Relaxed structures: CuSiO3

The amount of Mg in CuSiO3 was varied, by putting it in place of one Si atom in cells of 40 and 20 atoms. In each cell the atoms and the lattice relaxed.

Mg substituting for Si in CuSiO3 (Pmma), 12.5% Mg, spin-polarized, not the ground state, relaxed in r2SCAN+rVV10:
{"group": "Amm2", "cell": {"a": 8.277, "b": 11.391, "c": 9.392}, "sites": [["Cu", "8f", 0.2376, 0.1271, 0.3648], ["Cu", "8f", 0.2501, 0.1238, 0.8749], ["Mg", "2a", 0, 0, 0.1129], ["O", "4c", 0.1611, 0, 0.4775], ["O", "4c", 0.1789, 0, 0.9786], ["O", "4c", 0.3369, 0, 0.2605], ["O", "4c", 0.3385, 0, 0.7626], ["O", "4d", 0, 0.1205, 0.6684], ["O", "4d", 0, 0.1482, 0.2074], ["O", "4e", 0.5, 0.1246, 0.5732], ["O", "4e", 0.5, 0.1268, 0.0765], ["O", "8f", 0.1607, 0.2451, 0.9859], ["O", "8f", 0.3389, 0.2461, 0.7649], ["Si", "2a", 0, 0, 0.5747], ["Si", "2b", 0.5, 0, 0.1655], ["Si", "2b", 0.5, 0, 0.6624], ["Si", "4d", 0, 0.2492, 0.09], ["Si", "4e", 0.5, 0.2483, 0.6666]]}

Mg substituting for Si in CuSiO3 (Pmma), 12.5% Mg, spin-polarized, not the ground state, relaxed in rVV10:
{"group": "Amm2", "cell": {"a": 8.431, "b": 11.58, "c": 9.565}, "sites": [["Cu", "8f", 0.239, 0.1269, 0.365], ["Cu", "8f", 0.2504, 0.1239, 0.8755], ["Mg", "2a", 0, 0, 0.1104], ["O", "4c", 0.1609, 0, 0.4761], ["O", "4c", 0.1808, 0, 0.9803], ["O", "4c", 0.3374, 0, 0.2611], ["O", "4c", 0.3384, 0, 0.7632], ["O", "4d", 0, 0.12, 0.6644], ["O", "4d", 0, 0.1483, 0.2016], ["O", "4e", 0.5, 0.1246, 0.5774], ["O", "4e", 0.5, 0.1269, 0.0802], ["O", "8f", 0.1606, 0.2464, 0.9848], ["O", "8f", 0.3391, 0.2465, 0.7656], ["Si", "2a", 0, 0, 0.572], ["Si", "2b", 0.5, 0, 0.1673], ["Si", "2b", 0.5, 0, 0.6653], ["Si", "4d", 0, 0.25, 0.0874], ["Si", "4e", 0.5, 0.2485, 0.6691]]}

Mg substituting for Si in CuSiO3 (Pmma), 25% Mg, spin-polarized, not the ground state, relaxed in r2SCAN+rVV10:
{"group": "Amm2", "cell": {"a": 8.133, "b": 5.744, "c": 9.318}, "sites": [["Cu", "8f", 0.241, 0.2487, 0.7416], ["Mg", "2a", 0, 0, 0.9755], ["O", "4c", 0.1609, 0, 0.3595], ["O", "4c", 0.1887, 0, 0.8534], ["O", "4c", 0.3351, 0, 0.1365], ["O", "4c", 0.3356, 0, 0.6334], ["O", "4d", 0, 0.2226, 0.577], ["O", "4e", 0.5, 0.2498, 0.4469], ["Si", "2a", 0, 0, 0.4744], ["Si", "2b", 0.5, 0, 0.0357], ["Si", "2b", 0.5, 0, 0.5346]]}

Mg substituting for Si in CuSiO3 (Pmma), 25% Mg, spin-polarized, not the ground state, relaxed in rVV10:
{"group": "Amm2", "cell": {"a": 8.299, "b": 5.848, "c": 9.475}, "sites": [["Cu", "8f", 0.2422, 0.2489, 0.7421], ["Mg", "2a", 0, 0, 0.9732], ["O", "4c", 0.1609, 0, 0.3585], ["O", "4c", 0.1899, 0, 0.854], ["O", "4c", 0.3355, 0, 0.1368], ["O", "4c", 0.3358, 0, 0.6339], ["O", "4d", 0, 0.2224, 0.5717], ["O", "4e", 0.5, 0.2497, 0.4508], ["Si", "2a", 0, 0, 0.4716], ["Si", "2b", 0.5, 0, 0.0381], ["Si", "2b", 0.5, 0, 0.5371]]}
